MnFeCo3PtNi2 (P2/m)

This crystal was derived from Fe2Co3PdNi2 (Cmmm; itself made from Ni3Fe by substitution) by replacing Pd by Pt, then replacing 50% of the Fe by Mn in an ordered pattern.

The geometry is from r2SCAN (500 eV cutoff) under symmetry constraints. Values from the hybrid HSE06 and PBEsol follow a separate relaxation.

Computing times, on virtual CPUs of a shared AMD EPYC server
Method | k-points | One run
r2SCAN | 7×7×10 | 2.2 min on 2 CPUs
PBEsol | 7×7×10 | 2.8 min on 1 CPU
r2SCAN+rVV10 | 7×7×10 | 2.1 min on 6 CPUs
HSE06 | 6×6×8 | 83 s on 12 CPUs
PBEsol+DMFT (w2dynamics) | 10×6×6 | not given
One run is the wall time to compute the 8-atom cell from scratch, at fixed geometry with those k-points, plus any analysis of its bands, orbitals and charges, which differs between methods. DMFT's k-points and times are for primitive cells, which can have fewer atoms, and one run covers its bands and all the iterations of its loop.

r2SCAN tends to overstate a metal's moments. The formation energy's elemental references include antiferromagnetic fcc Mn. HSE06 tends to make a metal's bands too wide and its moments too large, so a GGA is often nearer to measurement. Bulk MnFeCo3PtNi2 was computed with parallel spins. At its relaxed geometry under PBEsol, one antiparallel start ends about 20 meV per magnetic atom higher, and no other order was tried. That test may not hold for r2SCAN, which finds much larger moments.

The crystal is monoclinic (P2/m). Its primitive cell in POSCAR format:
MnFeCo3PtNi2
1.0
3.7465 -3.788 0
3.7029 3.7443 0
0 0 3.395
Mn Fe Co Ni Pt
1 1 3 2 1
Direct
0 0.5 0
0.5 0 0
0.2656 0.252 0.5
0.5 0.5 0
0.7344 0.748 0.5
0.7407 0.2549 0.5
0.2593 0.7451 0.5
0 0 0

Property | Method and value
Formation energy (eV/atom) | r2SCAN gives −0.155, HSE06 gives −0.299, PBEsol gives −0.042
Spin moment per atom (μB) | r2SCAN gives 1.73, HSE06 gives 1.86, PBEsol gives 1.47
Volume per atom (Å³) | r2SCAN gives 11.91, HSE06 gives 12.52, PBEsol gives 11.36
Bulk modulus (GPa) | r2SCAN gives 195, PBEsol gives 195

It has no band gap in r2SCAN. It has none in HSE06 either. Dynamical mean-field theory (PBEsol+DMFT in w2dynamics; U = 7.3 eV and J = 0.88 eV on Co d; U = 6.6 eV and J = 0.82 eV on Fe d; U = 6 eV and J = 0.76 eV on Mn d; U = 8.5 eV and J = 0.93 eV on Ni d) describes the paramagnet at 600 K. Such results depend on U and J. The paramagnet is a bad metal, in which d electrons of Mn and Fe scatter too strongly to form quasiparticles, so it has no mass enhancement. It has unscreened d moments of up to 3.5 μB.

At 0 K, PBEsol finds no imaginary vibration at the zone centre. Its r2SCAN energy of mixing from Fe2Co3PtNi2 and Mn2Co3PtNi2 in the Cmmm structure is −6 meV/atom.